Computed properties of Li3Al2Sb2 (C2/m)

The starting structure is that of Ni3Sn4 (C2/m), with Ni replaced by Li and Sn replaced by equal parts of Al and Sb in one ordered arrangement.

How was it computed?
VASP relaxed the cell in PBEsol, with PBE PAW potentials (Li_sv, Al, Sb), a 520 eV cutoff, Gaussian smearing of 0.1 eV. A copy was also relaxed with the machine-learned potential SevenNet-0.

Computing times, on virtual CPUs of a shared server
Method | k-points | One run
PBEsol (VASP) | 10×10×7 | 3.9 min on 4 CPUs
LAK (VASP) | 10×10×7 | 6.7 min on 4 CPUs
SevenNet-0 | n/a | under 1 s on 1 CPU
One run is the wall time to compute the 7-atom cell from scratch, at fixed geometry with those k-points, plus any analysis of its bands, orbitals and charges, which differs between methods.

A machine-learned potential finds that this structure, once disturbed, distorts and gains at least 190 meV per atom. The density of states is a broadened average over interpolated bands, and can be 20% or more from the value at the Fermi level itself.

Where are the atoms?
The crystal is monoclinic (C2/m). Its primitive cell in POSCAR format:
Li3Al2Sb2
1.0
7.1267 -2.0057 -0.2952
7.1267 2.0057 -0.2952
-1.8165 0 5.1493
Li Al Sb
3 2 2
Direct
0 0 0
0.8006 0.8006 0.6905
0.1994 0.1994 0.3095
0.8068 0.8068 0.1879
0.1932 0.1932 0.8121
0.5943 0.5943 0.4248
0.4057 0.4057 0.5752

What does the calculation predict?
Method | Formation energy (eV/atom) | Volume per atom (Å³) | Density of states at E_F (states/eV per atom)
PBEsol | −0.093 | 20.72 | 0.27
SevenNet-0 | −0.157 | 22.09 | n/a

It has no band gap in PBEsol, and the states at the Fermi level are mainly Sb p and Al p.

What is known of its stability?
At 0 K, SevenNet-0 finds it unstable against strain.